Relaxed structures: Mg2ZnSTe2

Films of Mg2ZnSTe2 with (11-20) faces were cut to different thicknesses. Each has the bulk's composition, and bare surfaces. Indices refer to the conventional cell of the ordered crystal (P3m1). The in-plane lattice was held at the bulk's, and all atoms relaxed.

The (11-20) surface of Mg2ZnSTe2 (P3m1), 4.3 Å film, relaxed in PBE (VASP):
12
Lattice="10.7719 0 0 0 7.5081 0 0 0 15.1674" pbc="T T F"
Te 2.488 3.52 6.066
Te 5.862 7.141 6.299
S 9.778 1.49 7.107
Zn 0.175 3.466 7.212
Mg 7.446 1.541 7.544
Mg 3.875 1.612 7.559
Mg 7.446 5.295 7.624
Mg 3.875 5.366 7.609
Zn 0.175 7.22 7.955
S 9.778 5.244 8.06
Te 5.862 3.387 8.868
Te 2.488 7.274 9.101

The (11-20) surface of Mg2ZnSTe2 (P3m1), 6.5 Å film, relaxed in PBE (VASP):
18
Lattice="10.7719 0 0 0 7.5081 0 0 0 17.3347" pbc="T T F"
Te 2.4 3.692 6.18
Te 6.448 6.218 6.167
S 9.895 1.427 6.732
Mg 3.757 6.017 6.753
Mg 7.518 1.125 6.851
Zn 10.753 3.553 7.153
Te 2.472 0.035 8.667
Zn 10.552 0.222 8.667
Mg 3.287 2.704 8.667
Te 6.131 2.681 8.667
S 9.856 5.15 8.667
Mg 7.346 5.211 8.667
Zn 10.753 3.553 10.182
Mg 7.518 1.125 10.483
S 9.895 1.427 10.603
Mg 3.757 6.017 10.581
Te 2.4 3.692 11.155
Te 6.448 6.218 11.168

The (11-20) surface of Mg2ZnSTe2 (P3m1), 8.7 Å film, relaxed in PBE (VASP):
24
Lattice="10.7719 0 0 0 7.5081 0 0 0 19.5021" pbc="T T F"
Te 6.425 6.251 6.045
Te 2.363 3.708 6.092
S 9.917 1.421 6.891
Mg 3.787 5.943 6.852
Mg 7.552 1.053 6.989
Zn 0.054 3.536 7.318
Mg 3.417 2.589 8.404
Mg 7.386 5.156 8.431
Zn 10.563 0.112 8.708
Te 2.472 7.502 8.716
Te 6.219 2.649 8.761
S 9.864 5.127 8.754
S 9.864 1.373 10.748
Te 6.219 6.403 10.741
Te 2.472 3.748 10.786
Zn 10.563 3.866 10.794
Mg 7.386 1.402 11.071
Mg 3.417 6.343 11.098
Zn 0.054 7.29 12.184
Mg 7.552 4.807 12.513
S 9.917 5.175 12.612
Mg 3.787 2.189 12.65
Te 2.363 7.462 13.41
Te 6.425 2.497 13.458
